Pd3Au4Cu (C2/m)

The starting structure is a calculated one from the Alexandria database (agm003551756).

How was it computed?
Structure relaxed by r2SCAN in our DFT code. Also run on that structure: the hybrid HSE06 (our DFT code). Relaxed separately: PBEsol (our DFT code) and the machine-learned potential PET-MAD-S 1.6.

Computing times, on virtual CPUs of a shared AMD EPYC server
Method | k-points | One run
r2SCAN (our DFT code) | 10×10×5 | 2.8 min on 1 CPU
r2SCAN (VASP) | 10×10×5 | not given
PBEsol (our DFT code) | 10×10×5 | 1.8 min on 1 CPU
r2SCAN+SOC (our DFT code) | 10×10×5 | 1.9 min on 4 CPUs
HSE06 (our DFT code) | 10×10×5 | 1.8 min on 12 CPUs
HISS (our DFT code) | 10×10×5 | 85 s on 12 CPUs
PET-MAD-S 1.6 | n/a | under 1 s on 1 CPU
One run is the wall time to compute the 8-atom cell from scratch, at fixed geometry with those k-points, plus any analysis of its bands, orbitals and charges, which differs between methods.

HSE06 tends to make a metal's bands too wide and its moments too large, so a GGA is often nearer to measurement. The density of states is a broadened average over interpolated bands, and can be 20% or more from the value at the Fermi level itself.

Where are the atoms?
The crystal is monoclinic (C2/m). Its primitive cell in JSON:
{"lattice_angstrom": [[4.3562, -2.0275, -0.046], [4.3562, 2.0275, -0.046], [-3.6651, 0.0, 7.1988]], "species": ["Cu", "Pd", "Pd", "Pd", "Au", "Au", "Au", "Au"], "fractional": [[0.0, 0.0, 0.5], [0.0, 0.0, 0.0], [0.499, 0.499, 0.2551], [0.501, 0.501, 0.7449], [0.2502, 0.2502, 0.378], [0.7498, 0.7498, 0.622], [0.2484, 0.2484, 0.8706], [0.7516, 0.7516, 0.1294]]}

What does the calculation predict?
Property | r2SCAN | HSE06 | PBEsol | PET-MAD-S 1.6
Formation energy (eV/atom) | −0.108 | n/a | −0.089 | −0.082
Volume per atom (Å³) | 15.81 | n/a | 15.38 | 15.95
Bulk modulus (GPa) | n/a | n/a | 186 | 137
Density of states at E_F (states/eV per atom) | 0.35 | 0.25 | 0.42 | n/a
Shear modulus (GPa) | n/a | n/a | 43 | 36
Debye temperature from elasticity (K) | n/a | n/a | 223 | 205

It has no band gap in r2SCAN. It has none in HSE06 or HISS either.

What is known of its stability?
At 0 K, PBEsol finds no imaginary vibration at the zone centre.